Relaxed structures: MnTe

In MnTe, every Te atom was replaced by S or Se. Each began in the structure of MnTe, and the atoms and the lattice relaxed within its symmetry.

MnTe (P63/mmc), spin-polarized, not the ground state, relaxed in PBEsol (our DFT code):
{"group": "P6_3/mmc", "cell": {"a": 4.118, "c": 5.675}, "sites": [["Mn", "2a", 0, 0, 0], ["Te", "2c", "1/3", "2/3", 0.25]]}

MnTe (P63/mmc), spin-polarized, not the ground state, relaxed in LDA (GPAW) (doubtful):
{"group": "P6_3/mmc", "cell": {"a": 3.992, "c": 4.801}, "sites": [["Mn", "2a", 0, 0, 0], ["Te", "2c", "1/3", "2/3", 0.25]]}

MnTe (P63/mmc), spin-polarized, not the ground state, relaxed in TM (VASP):
{"group": "P6_3/mmc", "cell": {"a": 4.143, "c": 5.868}, "sites": [["Mn", "2a", 0, 0, 0], ["Te", "2c", "1/3", "2/3", 0.25]]}

MnS (P63/mmc), spin-polarized, not the ground state, relaxed in PBEsol (our DFT code):
{"group": "P6_3/mmc", "cell": {"a": 3.168, "c": 5.694}, "sites": [["Mn", "2a", 0, 0, 0], ["S", "2c", "1/3", "2/3", 0.25]]}

MnS (P63/mmc), spin-polarized, not the ground state, relaxed in r2SCAN (our DFT code) (doubtful):
{"group": "P6_3/mmc", "cell": {"a": 3.672, "c": 6.171}, "sites": [["Mn", "2a", 0, 0, 0], ["S", "2c", "1/3", "2/3", 0.25]]}

MnS (P63/mmc), spin-polarized, not the ground state, relaxed in LDA (CP2K):
{"group": "P6_3/mmc", "cell": {"a": 3.155, "c": 5.62}, "sites": [["Mn", "2a", 0, 0, 0], ["S", "2c", "1/3", "2/3", 0.25]]}

MnSe (P63/mmc), spin-polarized, not the ground state, relaxed in r2SCAN (VASP) (doubtful):
{"group": "P6_3/mmc", "cell": {"a": 3.858, "c": 6.395}, "sites": [["Mn", "2a", 0, 0, 0], ["Se", "2c", "1/3", "2/3", 0.25]]}

MnSe (P63/mmc), spin-polarized, not the ground state, relaxed in TM (VASP):
{"group": "P6_3/mmc", "cell": {"a": 3.799, "c": 5.923}, "sites": [["Mn", "2a", 0, 0, 0], ["Se", "2c", "1/3", "2/3", 0.25]]}

MnSe (P63/mmc), spin-polarized, not the ground state, relaxed in HSE06 (our DFT code) (doubtful):
{"group": "P6_3/mmc", "cell": {"a": 3.871, "c": 6.431}, "sites": [["Mn", "2a", 0, 0, 0], ["Se", "2c", "1/3", "2/3", 0.25]]}
